Trigonal SrPbF4 from first principles

The starting structure is that of SrF2 (Fm-3m), with half of the Sr replaced by Pb in one ordered arrangement.

PBE: plane-wave DFT (GPAW), gave the structure
G0W0@PBEsol: many-body GW (VASP), at the PBE geometry
SevenNet-l3i5: machine-learned potential, relaxed for itself
r2SCAN: meta-GGA DFT (VASP), relaxed for itself

Computing times, on virtual CPUs of a shared server
Method | k-points | One run
PBE (GPAW) | 7×7×7 | 2.3 min on 2 CPUs
r2SCAN (VASP) | 7×7×7 | not given
PBE0@PBE (GPAW) | 4×4×4 | 5.5 min on 2 CPUs
G0W0@PBEsol (VASP) | 3×3×3 | not given
SevenNet-l3i5 | n/a | under 1 s on 1 CPU
One run is the wall time to compute the 6-atom cell from scratch, at fixed geometry with those k-points, plus any analysis of its bands, orbitals and charges, which differs between methods.

The G0W0@PBEsol k-mesh misses a band edge, which was reached by a step of 0.18 eV along the PBE bands. Spin-orbit coupling is left out of the properties listed below, though the crystal holds Pb. In PBE, the valence edge lies off the points of symmetry and was only roughly located, which at times puts the hole mass 10% or more off.

Property | Method and value
Band gap (eV) | PBE gives 4.58, G0W0@PBEsol gives 7.01, r2SCAN gives 4.98
Formation energy (eV/atom) | PBE gives −3.136, SevenNet-l3i5 gives −3.213, r2SCAN gives −3.457
Volume per atom (Å³) | PBE gives 17.36, SevenNet-l3i5 gives 17.37, r2SCAN gives 16.51
Bulk modulus (GPa) | PBE gives 66, SevenNet-l3i5 gives 66
Harmonic-mean electron mass (m_e) | PBE gives 0.616
Harmonic-mean hole mass (m_e) | PBE gives 5.21
Shear modulus (GPa) | PBE gives 26, SevenNet-l3i5 gives 29
Debye temperature from elasticity (K) | PBE gives 270, SevenNet-l3i5 gives 284
Highest TO phonon at Γ (cm⁻¹) | PBE gives 290, SevenNet-l3i5 gives 303

In PBE the gap is indirect; the valence edge is mainly F p and Pb s.

At 0 K, PBE finds no imaginary vibration at the zone centre.

Trigonal, R-3m (No. 166, hexagonal axes), with a = 4.194 Å, c = 20.509 Å
F 6c (0, 0, 0.1266), 6c (0, 0, 0.3766)
Sr 3b (0, 0, 1/2)
Pb 3a (0, 0, 0)

Sr has 8 F at 2.53 to 2.56 Å; Pb has 8 F at 2.58 to 2.60 Å.